Relaxed structures: InGa2P3

In InGa2P3, one P atom in 12 (site 6 of 6) was replaced by As, Se or Te. All runs used one cell of 24 atoms, in which the atoms and the lattice relaxed.

InGa2P3 (Pm), relaxed in r2SCAN:
{"group": "Pm", "cell": {"a": 6.879, "b": 3.954, "c": 9.708, "beta": 90.27}, "sites": [["Ga", "1a", 0.3323, 0, 0.3334], ["Ga", "1b", 0.1706, 0.5, 0.6587], ["Ga", "1b", 0.4955, 0.5, 0.0068], ["Ga", "1b", 0.8333, 0.5, 0.3338], ["In", "1a", 0.0031, 0, 0.9994], ["In", "1a", 0.6643, 0, 0.6688], ["P", "1a", 0.0005, 0, 0.2598], ["P", "1a", 0.3219, 0, 0.5759], ["P", "1a", 0.6503, 0, 0.9291], ["P", "1b", 0.183, 0.5, 0.9036], ["P", "1b", 0.4977, 0.5, 0.2534], ["P", "1b", 0.8475, 0.5, 0.5773]]}

InGa2P3 (Pm), relaxed in PBEsol:
{"group": "Pm", "cell": {"a": 6.854, "b": 3.943, "c": 9.674, "beta": 90.23}, "sites": [["Ga", "1a", 0.3325, 0, 0.3332], ["Ga", "1b", 0.1706, 0.5, 0.6588], ["Ga", "1b", 0.4956, 0.5, 0.0069], ["Ga", "1b", 0.833, 0.5, 0.3335], ["In", "1a", 0.0031, 0, 0.9994], ["In", "1a", 0.6642, 0, 0.6689], ["P", "1a", 0.0005, 0, 0.2597], ["P", "1a", 0.322, 0, 0.576], ["P", "1a", 0.6504, 0, 0.9291], ["P", "1b", 0.183, 0.5, 0.9037], ["P", "1b", 0.4978, 0.5, 0.2535], ["P", "1b", 0.8472, 0.5, 0.5774]]}

InGa2P3 (Pm), relaxed in r2SCAN+D4+SOC:
{"group": "Pm", "cell": {"a": 6.852, "b": 3.939, "c": 9.671, "beta": 90.27}, "sites": [["Ga", "1a", 0.1707, 0, 0.6586], ["Ga", "1a", 0.4954, 0, 0.0069], ["Ga", "1a", 0.8331, 0, 0.3336], ["Ga", "1b", 0.3324, 0.5, 0.3333], ["In", "1b", 0.0031, 0.5, 0.9994], ["In", "1b", 0.6643, 0.5, 0.6689], ["P", "1a", 0.1831, 0, 0.9035], ["P", "1a", 0.4976, 0, 0.2534], ["P", "1a", 0.8475, 0, 0.5773], ["P", "1b", 0.0005, 0.5, 0.2598], ["P", "1b", 0.322, 0.5, 0.5758], ["P", "1b", 0.6502, 0.5, 0.9292]]}

As substituting for P (site 6 of 6) in InGa2P3 (Pm), 1 in 12, relaxed in r2SCAN:
24
Lattice="0 -7.9284 0 6.8985 -3.9642 -0.0134 -0.0189 3.9642 9.7443" pbc="T T T"
P 2.411 -7.929 0.686
P 2.411 -3.963 0.686
P 5.63 -9.911 0.928
As 5.637 -5.946 0.939
In 2.311 -7.923 3.218
In 2.311 -3.97 3.218
Ga 5.718 -1.982 3.315
Ga 5.72 -5.946 3.385
P 4.664 -7.936 4.138
P 1.044 -5.946 4.116
P 4.664 -3.956 4.138
P 1.06 -1.982 4.116
Ga 1.137 -5.946 6.488
Ga 4.589 -3.96 6.494
Ga 1.143 -1.982 6.474
Ga 4.589 -0.004 6.494
P 6.883 -7.922 7.185
P 6.883 -3.97 7.185
P 3.449 -5.946 7.27
P 3.441 -1.982 7.267
In 6.878 -7.894 9.714
Ga 3.461 -5.946 9.668
In 6.878 -3.998 9.714
Ga 3.42 -1.982 9.652

As substituting for P (site 6 of 6) in InGa2P3 (Pm), 1 in 12, relaxed in PBEsol:
24
Lattice="0 -7.9058 0 6.8747 -3.9529 -0.0111 -0.0157 3.9529 9.7108" pbc="T T T"
P 2.401 -7.907 0.684
P 2.401 -3.951 0.684
P 5.611 -9.882 0.926
As 5.617 -5.929 0.939
In 2.305 -7.899 3.206
In 2.305 -3.959 3.206
Ga 5.7 -1.976 3.304
Ga 5.702 -5.929 3.379
P 4.649 -7.915 4.125
P 1.044 -5.929 4.102
P 4.649 -3.944 4.125
P 1.062 -1.976 4.101
Ga 1.136 -5.929 6.469
Ga 4.574 -3.948 6.476
Ga 1.143 -1.976 6.454
Ga 4.574 -0.005 6.476
P 6.862 -7.899 7.162
P 3.439 -5.929 7.245
P 6.862 -3.959 7.162
P 3.431 -1.976 7.243
Ga 3.451 -5.929 9.635
Ga 3.408 -1.976 9.619
In 6.858 -7.871 9.681
In 6.858 -3.988 9.681

As substituting for P (site 6 of 6) in InGa2P3 (Pm), 1 in 12, relaxed in r2SCAN+D4+SOC:
24
Lattice="0 -7.8972 0 6.8717 -3.9486 -0.0136 -0.0192 3.9486 9.7075" pbc="T T T"
P 2.402 -7.898 0.682
P 2.402 -3.947 0.682
P 5.608 -9.872 0.926
As 5.614 -5.923 0.937
In 2.302 -7.891 3.204
In 2.302 -3.954 3.204
Ga 5.695 -1.974 3.302
Ga 5.697 -5.923 3.373
P 4.645 -7.905 4.123
P 1.04 -5.923 4.101
P 4.645 -3.941 4.123
P 1.056 -1.974 4.101
Ga 1.133 -5.923 6.465
Ga 4.57 -3.944 6.47
Ga 1.139 -1.974 6.45
Ga 4.57 -0.004 6.47
P 6.856 -7.891 7.157
P 3.436 -5.923 7.241
P 6.856 -3.955 7.157
P 3.428 -1.974 7.239
Ga 3.448 -5.923 9.63
Ga 3.407 -1.974 9.615
In 6.851 -7.863 9.676
In 6.851 -3.983 9.676

Se substituting for P (site 6 of 6) in InGa2P3 (Pm), 1 in 12, relaxed in r2SCAN:
24
Lattice="0 -7.9485 0 6.9274 -3.9743 0.011 0.0157 3.9743 9.7847" pbc="T T T"
P 2.43 -7.96 0.707
P 2.43 -3.963 0.707
P 5.644 -9.936 0.966
Se 5.646 -5.961 0.96
In 2.345 -7.935 3.253
In 2.345 -3.988 3.253
Ga 5.772 -1.987 3.374
Ga 5.777 -5.961 3.537
P 1.071 -5.961 4.149
P 1.099 -1.987 4.137
P 4.703 -7.96 4.182
P 4.703 -3.963 4.182
Ga 1.161 -1.987 6.507
Ga 1.169 1.987 6.532
Ga 4.625 -3.976 6.551
Ga 4.625 0.001 6.551
P 6.922 -7.946 7.222
P 6.922 -3.977 7.222
P 3.487 -5.961 7.301
P 3.469 -1.987 7.28
Ga 3.364 -1.987 9.63
Ga 3.516 -5.961 9.694
In 0.055 -3.87 9.72
In 0.055 -0.105 9.72

Se substituting for P (site 6 of 6) in InGa2P3 (Pm), 1 in 12, relaxed in PBEsol:
24
Lattice="0 -7.9248 0 6.9038 -3.9624 0.0067 0.0096 3.9624 9.7499" pbc="T T T"
P 2.422 -7.939 0.706
P 2.422 -3.949 0.706
P 5.625 -9.906 0.959
Se 5.625 -5.944 0.954
In 2.333 -7.91 3.239
In 2.333 -3.978 3.239
Ga 5.75 -1.981 3.357
Ga 5.751 -5.944 3.516
P 1.066 -5.944 4.136
P 1.095 -1.981 4.12
P 4.682 -7.939 4.162
P 4.682 -3.948 4.162
Ga 4.604 -3.964 6.525
Ga 1.153 -1.981 6.484
Ga 4.604 0.002 6.525
Ga 1.163 1.981 6.513
P 6.896 -7.922 7.191
P 6.896 -3.965 7.191
P 3.453 -1.981 7.248
P 3.471 -5.944 7.271
Ga 3.346 -1.981 9.596
Ga 3.498 -5.944 9.655
In 0.049 -3.859 9.686
In 0.049 -0.103 9.686

Se substituting for P (site 6 of 6) in InGa2P3 (Pm), 1 in 12, relaxed in r2SCAN+D4+SOC:
24
Lattice="0 -7.9154 0 6.8992 -3.9577 0.0143 0.0202 3.9577 9.7435" pbc="T T T"
P 2.42 -7.927 0.704
P 2.42 -3.946 0.704
P 5.619 -9.894 0.967
Se 5.623 -5.937 0.96
In 2.338 -7.901 3.238
In 2.338 -3.972 3.238
Ga 5.749 -1.979 3.363
Ga 5.757 -5.937 3.525
P 1.068 -5.937 4.131
P 1.097 -1.979 4.119
P 4.685 -7.926 4.167
P 4.685 -3.947 4.167
Ga 4.608 -3.959 6.526
Ga 1.161 -1.979 6.481
Ga 4.608 0.001 6.526
Ga 1.167 1.979 6.505
P 6.897 -7.914 7.195
P 6.897 -3.959 7.195
P 3.459 -1.979 7.249
P 3.476 -5.937 7.271
Ga 3.356 -1.979 9.59
Ga 3.506 -5.937 9.654
In 0.06 -3.852 9.68
In 0.06 -0.106 9.68

Te substituting for P (site 6 of 6) in InGa2P3 (Pm), 1 in 12, relaxed in r2SCAN:
24
Lattice="0 -7.993 0 6.9692 -3.9965 0.0117 0.0167 3.9965 9.8591" pbc="T T T"
P 2.445 -8.01 0.712
P 2.445 -3.979 0.712
P 5.667 -9.991 0.973
Te 5.705 -5.995 0.989
In 2.357 -7.97 3.273
In 2.357 -4.02 3.273
Ga 5.806 -1.998 3.402
Ga 5.81 -5.995 3.708
P 4.717 -8.019 4.242
P 1.073 -5.995 4.176
P 4.717 -3.97 4.242
P 1.127 -1.998 4.171
Ga 1.177 -1.998 6.534
Ga 1.179 -5.995 6.567
Ga 4.644 -3.996 6.614
Ga 4.644 -0.001 6.614
P 6.968 -7.986 7.245
P 6.968 -4.004 7.245
P 3.48 -1.998 7.333
P 3.502 -5.995 7.364
In 0.102 -3.801 9.737
Ga 3.316 -1.998 9.681
In 0.102 -0.195 9.737
Ga 3.539 -5.995 9.76

Te substituting for P (site 6 of 6) in InGa2P3 (Pm), 1 in 12, relaxed in PBEsol:
24
Lattice="0 -7.9621 0 6.9473 -3.981 0.0111 0.0159 3.981 9.8219" pbc="T T T"
P 2.437 -7.982 0.712
P 2.437 -3.961 0.712
P 5.648 -9.953 0.968
Te 5.681 -5.972 0.992
In 2.35 -7.937 3.259
In 2.35 -4.006 3.259
Ga 5.789 -1.991 3.384
Ga 5.792 -5.972 3.697
P 4.699 -7.992 4.223
P 1.071 -5.972 4.163
P 4.699 -3.951 4.223
P 1.13 -1.991 4.154
Ga 1.178 -5.972 6.547
Ga 1.175 -1.991 6.512
Ga 4.629 -3.98 6.589
Ga 4.629 -0.001 6.589
P 6.946 -7.955 7.216
P 6.946 -3.988 7.216
P 3.489 -5.972 7.332
P 3.468 -1.991 7.302
Ga 3.302 -1.991 9.645
Ga 3.528 -5.972 9.719
In 0.1 -3.791 9.703
In 0.1 -0.19 9.703

Te substituting for P (site 6 of 6) in InGa2P3 (Pm), 1 in 12, relaxed in r2SCAN+D4+SOC:
24
Lattice="0 -7.9594 0 6.938 -3.9797 0.0163 0.0232 3.9797 9.8148" pbc="T T T"
P 2.434 -7.977 0.711
P 2.434 -3.962 0.711
P 5.638 -9.949 0.975
Te 5.683 -5.97 0.99
In 2.35 -7.936 3.259
In 2.35 -4.003 3.259
Ga 5.78 -1.99 3.392
Ga 5.788 -5.97 3.698
P 4.698 -7.986 4.227
P 1.071 -5.97 4.158
P 4.698 -3.953 4.227
P 1.128 -1.99 4.153
Ga 1.178 -5.97 6.539
Ga 1.178 -1.99 6.507
Ga 4.627 -3.978 6.588
Ga 4.627 -0.002 6.588
P 6.94 -7.953 7.216
P 6.94 -3.986 7.216
P 3.49 -5.97 7.331
P 3.469 -1.99 7.301
Ga 3.309 -1.99 9.639
Ga 3.53 -5.97 9.718
In 0.109 -3.782 9.693
In 0.109 -0.198 9.693
